Relaxed structures: Ta2O5

The amount of P in Ta2O5 was varied, by putting it in place of one O atom (site 1 of 3) in cells of 28 and 7 atoms. In each cell the atoms and the lattice relaxed.

P substituting for O (site 1 of 3) in Ta2O5 (C2/m), 5% P, spin-polarized, relaxed in PBEsol (VASP):
{"group": "C2/m", "cell": {"a": 12.563, "b": 13.198, "c": 8.756, "beta": 131.63}, "sites": [["O", "2c", 0, 0, 0.5], ["O", "4g", 0, 0.2706, 0], ["O", "4i", 0.09, 0, 0.8747], ["O", "4i", 0.1498, 0.5, 0.9287], ["O", "8j", 0.1243, 0.2634, 0.426], ["O", "8j", 0.2051, 0.1228, 0.2234], ["O", "8j", 0.243, 0.1233, 0.7366], ["P", "2d", 0, 0.5, 0.5], ["Ta", "4i", 0.1828, 0, 0.77], ["Ta", "4i", 0.2435, 0.5, 0.8251], ["Ta", "8j", 0.1793, 0.2562, 0.2766]]}

P substituting for O (site 1 of 3) in Ta2O5 (C2/m), 20% P, spin-polarized, relaxed in PBEsol (VASP) (doubtful):
7
Lattice="-3.4132 -2.439 3.4739 3.4132 -2.439 3.4739 3.4132 3.112 4.0192" pbc="T T T"
Ta -0.106 -0.438 1.426
O 1.6 -1.22 1.737
O 3.307 -1.268 3.955
O 1.6 -3.659 5.211
O -0.106 -0.498 7.012
P 3.307 -2.103 7.22
Ta 3.307 -1.328 9.541
